Computed properties of LuAl3O6 (Cm)

This crystal was modelled from LuGa3O6 (Cm; itself made from Ga2O3 by substitution) by replacing Ga by Al.

VASP relaxed the cell in PBE, with PBE PAW potentials (O, Al, Lu_3), a 520 eV cutoff, Gaussian smearing of 0.02 eV. That geometry also served for the hybrid HSE06@PBE (GPAW). A copy was also relaxed with the machine-learned potential MACE-MPA-0+D3(BJ).

Computing times, on virtual CPUs of a shared server
Method | k-points | One run
PBE (VASP) | 8×4×8 | not given
HSE06@PBE (GPAW) | 4×3×4 | 5.3 min on 6 CPUs
MACE-MPA-0+D3(BJ) | n/a | under 1 s on 1 CPU
One run is the wall time to compute the 10-atom cell from scratch, at fixed geometry with those k-points, plus any analysis of its bands, orbitals and charges, which differs between methods.

PBE (VASP): With the Lu_3 pseudopotential, Lu's bonds to O and F come out up to about 1% shorter than in all-electron runs with the same functional, and volumes up to 4% smaller. In PBE, the valence edge lies off the points of symmetry and was only roughly located, which at times puts the hole mass 10% or more off.

Property | Method and value
Band gap (eV) | PBE gives 4.01, HSE06@PBE gives 5.87
Formation energy (eV/atom) | PBE gives −3.111, MACE-MPA-0+D3(BJ) gives −3.327
Volume per atom (Å³) | PBE gives 11.03, MACE-MPA-0+D3(BJ) gives 10.79
Bulk modulus (GPa) | MACE-MPA-0+D3(BJ) gives 166
Harmonic-mean electron mass (m_e) | PBE gives 0.367
Harmonic-mean hole mass (m_e) | PBE gives 3.55

In PBE the gap is indirect; the valence edge is mainly O p; the conduction edge is mainly O s and Al s.

At 0 K, MACE-MPA-0+D3(BJ) finds no imaginary vibration in a supercell of 20 atoms.

The crystal is monoclinic (Cm). Its primitive cell in POSCAR format:
LuAl3O6
1.0
0 0 3.103
-5.8739 -0.0231 0
1.3611 -6.0487 -1.5515
O Al Lu
6 3 1
Direct
0.4744 0.2403 0.9489
0.5092 0.7365 0.0183
0.182 0.6014 0.364
0.8359 0.4461 0.6717
0.8503 0.887 0.7007
0.1593 0.0836 0.3186
0.349 0.6918 0.6979
0.0861 0.7925 0.1722
0.9012 0.1966 0.8024
0.6526 0.3242 0.3053

Lu has 6 O at 2.11 to 2.23 Å.